Trigonal LaFClI from first principles

The starting structure is a calculated one from the Alexandria database (agm005189635).

How was it computed?
We optimised the atoms and lattice with plane-wave HSE06+D3 in VASP, keeping the symmetry. For comparison we relaxed it with r2SCAN+D3(BJ) (our DFT code) and the machine-learned potential PET-MAD-S 1.6+D3(BJ).

Computing times, on virtual CPUs of a shared Intel Xeon server
Method | k-points | One run
HSE06+D3 (VASP) | 3×3×3 | not given
r2SCAN+D3(BJ) (our DFT code) | 8×8×8 | 96 s on 1 CPU
rSCAN (GPAW) | 8×8×8 | not given
TPSSh (VASP) | 5×5×5 | not given
HSE06+BSE (VASP) | 7×7×7 | not given
PET-MAD-S 1.6+D3(BJ) | n/a | under 1 s on 1 CPU
One run is the wall time to compute the 4-atom cell from scratch, at fixed geometry with those k-points, plus any analysis of its bands, orbitals and charges, which differs between methods. Semilocal runs correct the energies, forces and stresses of HSE06+D3 (VASP) for a coarse k-mesh, and a single run's time leaves them out. The time of a method with +BSE in its name includes its semilocal bands and screening, but not the run whose gap it borrows.

Spin-orbit coupling is left out of the properties listed below, though the crystal holds I. The formation energy's elemental references include the I2 molecule. HSE06+D3 (VASP): In tests on layered crystals, this functional mostly had a layer's own lattice within 1%, but put the layers 2 to 3% too far apart. The HSE06+D3 k-mesh is coarse, which can put its gap about 0.1 eV off.

Where are the atoms?
The crystal is trigonal (R3m). Its primitive cell in extended XYZ format, in Å:
4
Lattice="-2.1127 -3.6592 0 4.2253 0 0 0 2.4395 7.3318" pbc="T T T"
F 0 -2.439 0.017
Cl 2.113 -1.22 1.709
I 2.113 1.22 5.078
La 0 0 0.007

What does the calculation predict?
Property | HSE06+D3 | r2SCAN+D3(BJ) | PET-MAD-S 1.6+D3(BJ)
Band gap (eV) | 4.21 | 3.33 | n/a
Formation energy (eV/atom) | n/a | −3.151 | −3.167
Volume per atom (Å³) | 28.34 | 27.73 | 27.52
Bulk modulus (GPa) | n/a | n/a | 27
Shear modulus (GPa) | n/a | n/a | 14
Highest TO phonon at Γ (cm⁻¹) | 300 | 304 | 298

In HSE06+D3 the gap is nearly direct; the valence edge is mainly I p. MGGAC in the program VASP has no result, as it failed a test of convergence.

What is known of its stability?
At 0 K, HSE06+D3 finds no imaginary vibration at the zone centre.